Relaxed structures: Si3N4

Hydrostatic pressure was applied to Si3N4. The atoms and the lattice relaxed at each pressure.

Si3N4 (P31c), at 1.5 GPa, relaxed in PBE (GPAW):
{"group": "P31c", "cell": {"a": 7.816, "c": 5.666}, "sites": [["N", "2a", 0, 0, 0.4895], ["N", "2b", "1/3", "2/3", 0.6391], ["N", "6c", 0.0034, 0.6847, 0.7352], ["N", "6c", 0.0455, 0.3899, 0.969], ["Si", "6c", 0.0824, 0.512, 0.6962], ["Si", "6c", 0.0861, 0.8326, 0.9887]]}

Si3N4 (P31c), at 3 GPa, relaxed in PBE (GPAW):
{"group": "P31c", "cell": {"a": 7.799, "c": 5.654}, "sites": [["N", "2a", 0, 0, 0.0101], ["N", "2b", "1/3", "2/3", 0.3621], ["N", "6c", 0.0028, 0.3187, 0.2642], ["N", "6c", 0.0456, 0.6558, 0.0312], ["Si", "6c", 0.0823, 0.5705, 0.3041], ["Si", "6c", 0.086, 0.2536, 0.011]]}

Si3N4 (P31c), at 6 GPa, relaxed in PBE (GPAW):
{"group": "P31c", "cell": {"a": 7.765, "c": 5.631}, "sites": [["N", "2a", 0, 0, 0.4906], ["N", "2b", "1/3", "2/3", 0.6356], ["N", "6c", 0.0016, 0.6831, 0.7368], ["N", "6c", 0.0456, 0.3896, 0.9683], ["Si", "6c", 0.0822, 0.5117, 0.6954], ["Si", "6c", 0.0858, 0.8322, 0.9895]]}
